Crystal record: Pb2GeTe2F2 (P-4m2)

This crystal was modelled from Ba2GeTe2F2 (P-4m2) by replacing Ba by Pb.

How was it computed?
HSE06: hybrid DFT (our DFT code), gave the structure
r2SCAN: meta-GGA DFT (our DFT code), relaxed for itself
PBEsol+SOC: plane-wave DFT (our DFT code), relaxed for itself

Computing times, on virtual CPUs of a shared AMD EPYC server
Method | k-points | One run
HSE06 (our DFT code) | 6×6×3 | 1.7 min on 2 CPUs
r2SCAN (our DFT code) | 6×6×3 | 38 s on 1 CPU
PBEsol+SOC (our DFT code) | 6×6×3 | 41 s on 1 CPU
rSCAN (GPAW) | 6×6×3 | not given
SCAN+rVV10 (VASP) | 6×6×3 | not given
LC-ωPBE (our DFT code) | 4×4×2 | 2.1 min on 1 CPU
One run is the wall time to compute the 7-atom cell from scratch, at fixed geometry with those k-points, plus any analysis of its bands, orbitals and charges, which differs between methods. Semilocal runs correct the energies, forces and stresses of LC-ωPBE (our DFT code) for a coarse k-mesh, and a single run's time leaves them out.

A machine-learned potential finds that this structure, once disturbed, distorts and gains at least 12 meV per atom.

What does the calculation predict?
Property | Method and value
Band gap (eV) | HSE06 gives 0.30, r2SCAN gives 0.11, PBEsol+SOC gives 0.00
Formation energy (eV/atom) | HSE06 gives −1.035, r2SCAN gives −1.127, PBEsol+SOC gives −0.930
Volume per atom (Å³) | HSE06 gives 25.96, r2SCAN gives 25.85, PBEsol+SOC gives 24.96
Highest TO phonon at Γ (cm⁻¹) | HSE06 gives 230, r2SCAN gives 230, PBEsol+SOC gives 212

Local-orbital BLYP in the program SIESTA disagrees on the volume per atom, giving 28.51 Å³.

What is known of its stability?
At 0 K, HSE06 finds it unstable, with imaginary vibration at the zone centre (down to 32i cm⁻¹).

Where are the atoms?
The crystal is tetragonal (P-4m2). Its primitive cell in POSCAR format:
Pb2GeTe2F2
1.0
4.2204 0 0
0 4.2204 0
0 0 10.201
F Ge Te Pb
2 1 2 2
Direct
0.5 0.5 0.5
0 0 0.5
0 0 0
0 0.5 0.8087
0.5 0 0.1913
0 0.5 0.356
0.5 0 0.644

Ge has 4 Te at 2.87 Å; Pb has 4 F at 2.57 Å.